Relaxed structures: WMoSi2C4

Films of WMoSi2C4 with (11-20) faces were cut to different thicknesses. Each has the bulk's composition, and bare surfaces. Indices refer to the conventional cell of the ordered crystal (P3m1). The in-plane lattice was held at the bulk's, and all atoms relaxed.

The (11-20) surface of WMoSi2C4 (P3m1), 4.6 Å film, relaxed in r2SCAN:
24
Lattice="11.0609 0 0 0 5.3638 0 0 0 16.0842" pbc="T T F"
C 10.724 1.169 6.386
C 2.77 2.608 6.419
C 5.605 0.797 6.499
C 8.227 4.442 6.514
Si 9.014 0.674 6.714
W 0.81 2.689 6.744
Si 6.475 4.614 6.741
Mo 3.701 0.913 6.803
W 0.55 0.295 8.042
Si 6.268 1.703 8.042
C 8.226 1.767 8.042
Mo 3.538 3.445 8.042
C 5.705 3.495 8.042
Si 8.844 3.54 8.042
C 10.709 3.851 8.042
C 2.468 5.095 8.042
Mo 3.701 0.913 9.281
W 0.81 2.689 9.341
Si 6.475 4.614 9.344
Si 9.014 0.674 9.37
C 5.605 0.797 9.585
C 8.227 4.442 9.57
C 10.724 1.169 9.698
C 2.77 2.608 9.666

The (11-20) surface of WMoSi2C4 (P3m1), 4.6 Å film, relaxed in PBEsol:
24
Lattice="11.0469 0 0 0 5.3411 0 0 0 16.0842" pbc="T T F"
C 10.729 1.216 6.388
C 2.771 2.599 6.41
C 5.564 0.766 6.494
C 8.229 4.407 6.502
Si 9.026 0.663 6.718
W 0.826 2.737 6.75
Si 6.472 4.576 6.737
Mo 3.663 0.896 6.801
W 0.553 0.322 8.042
Si 6.242 1.665 8.042
C 8.21 1.739 8.042
Mo 3.559 3.409 8.042
C 5.703 3.46 8.042
Si 8.824 3.511 8.042
C 10.681 3.882 8.042
C 2.45 5.042 8.042
Mo 3.663 0.896 9.283
W 0.826 2.737 9.334
Si 6.472 4.576 9.347
Si 9.026 0.663 9.366
C 5.564 0.766 9.59
C 8.229 4.407 9.583
C 10.729 1.216 9.696
C 2.771 2.599 9.674

The (11-20) surface of WMoSi2C4 (P3m1), 6.2 Å film, relaxed in r2SCAN:
32
Lattice="11.0609 0 0 0 5.3638 0 0 0 17.6264" pbc="T T F"
C 2.707 2.733 6.253
C 10.782 0.97 6.479
C 8.153 4.527 6.55
C 5.556 0.857 6.573
Mo 3.618 1.046 6.551
Si 9.036 0.7 6.759
W 0.803 2.519 6.798
Si 6.409 4.644 6.788
C 10.712 3.731 7.947
Si 6.313 1.783 7.987
C 8.255 1.786 8.026
Mo 3.537 3.369 8.003
Si 8.85 3.564 7.96
C 2.773 5.256 7.952
W 0.758 0.099 8.11
C 5.71 3.539 8.051
W 0.758 2.781 9.517
Mo 3.537 0.687 9.623
C 5.71 0.857 9.575
Si 6.313 4.465 9.64
C 8.255 4.468 9.6
Si 8.85 0.882 9.666
C 10.712 1.049 9.68
C 2.773 2.574 9.675
Si 6.409 1.962 10.838
W 0.803 5.201 10.829
Si 9.036 3.382 10.867
C 8.153 1.845 11.077
C 5.556 3.539 11.054
Mo 3.618 3.728 11.076
C 10.782 3.652 11.147
C 2.707 0.051 11.373

The (11-20) surface of WMoSi2C4 (P3m1), 6.2 Å film, relaxed in PBEsol:
32
Lattice="11.0469 0 0 0 5.3411 0 0 0 17.6264" pbc="T T F"
C 2.733 2.723 6.289
C 10.788 1.034 6.457
C 8.162 4.479 6.524
C 5.531 0.816 6.561
Mo 3.607 1.032 6.652
Si 9.053 0.674 6.769
W 0.823 2.578 6.801
Si 6.416 4.599 6.788
C 10.681 3.775 7.941
Si 6.3 1.735 7.986
C 8.244 1.75 8.026
Mo 3.57 3.388 8.034
Si 8.827 3.528 7.962
C 2.689 5.194 7.996
W 0.715 0.151 8.108
C 5.715 3.492 8.051
W 0.715 2.822 9.518
Mo 3.57 0.717 9.593
C 5.715 0.821 9.575
C 2.689 2.523 9.631
Si 6.3 4.406 9.64
C 8.244 4.42 9.601
Si 8.827 0.858 9.665
C 10.681 1.105 9.686
Si 6.416 1.928 10.838
W 0.823 5.249 10.825
Si 9.053 3.344 10.858
Mo 3.607 3.703 10.974
C 8.162 1.808 11.102
C 5.531 3.487 11.066
C 10.788 3.705 11.169
C 2.733 0.052 11.337

The (11-20) surface of WMoSi2C4 (P3m1), 7.7 Å film, relaxed in r2SCAN:
40
Lattice="11.0609 0 0 0 5.3638 0 0 0 19.1685" pbc="T T F"
C 2.671 2.729 6.268
C 10.811 0.937 6.497
C 5.557 0.867 6.578
Mo 3.632 1.054 6.593
C 8.153 4.527 6.551
Si 9.044 0.693 6.751
W 0.765 2.539 6.815
Si 6.412 4.652 6.787
C 10.697 3.733 7.948
Si 6.323 1.786 8.01
C 8.254 1.794 8.01
Mo 3.532 3.412 7.955
C 5.705 3.537 8.045
Si 8.844 3.57 7.993
C 2.765 5.273 8.004
W 0.737 0.066 8.098
Mo 3.679 0.846 9.584
C 5.791 0.877 9.584
Si 8.848 0.877 9.584
C 10.701 0.982 9.584
C 2.727 2.58 9.584
W 0.786 2.751 9.584
Si 6.34 4.446 9.584
C 8.258 4.431 9.584
W 0.737 0.066 11.07
C 5.705 3.537 11.123
Si 6.323 1.786 11.159
C 8.254 1.794 11.159
Mo 3.532 3.412 11.213
Si 8.844 3.57 11.175
C 10.697 3.733 11.221
C 2.765 5.273 11.164
Si 9.044 0.693 12.418
W 0.765 2.539 12.354
Si 6.412 4.652 12.382
C 5.557 0.867 12.59
Mo 3.632 1.054 12.576
C 8.153 4.527 12.617
C 10.811 0.937 12.671
C 2.671 2.729 12.9

The (11-20) surface of WMoSi2C4 (P3m1), 7.7 Å film, relaxed in PBEsol:
40
Lattice="11.0469 0 0 0 5.3411 0 0 0 19.1685" pbc="T T F"
C 2.696 2.731 6.29
C 10.819 0.965 6.488
C 8.155 4.487 6.538
C 5.529 0.844 6.571
Mo 3.614 1.041 6.629
Si 9.054 0.674 6.765
W 0.79 2.566 6.817
Si 6.411 4.619 6.79
Si 6.306 1.759 8.01
C 8.237 1.771 8.007
Mo 3.541 3.417 7.98
C 5.69 3.507 8.046
Si 8.832 3.542 7.997
C 10.686 3.735 7.968
C 2.737 5.247 8.036
W 0.727 0.096 8.092
Mo 3.673 0.849 9.584
C 5.774 0.859 9.584
Si 8.824 0.862 9.584
C 10.674 0.994 9.584
C 2.705 2.573 9.584
W 0.768 2.75 9.584
Si 6.327 4.411 9.584
C 8.242 4.399 9.584
W 0.727 0.096 11.076
C 5.69 3.507 11.122
C 2.737 5.247 11.133
Si 6.306 1.759 11.158
C 8.237 1.771 11.161
Mo 3.541 3.417 11.188
Si 8.832 3.542 11.171
C 10.686 3.735 11.201
Si 9.054 0.674 12.404
W 0.79 2.566 12.351
Si 6.411 4.619 12.379
Mo 3.614 1.041 12.54
C 5.529 0.844 12.598
C 8.155 4.487 12.63
C 10.819 0.965 12.68
C 2.696 2.731 12.879
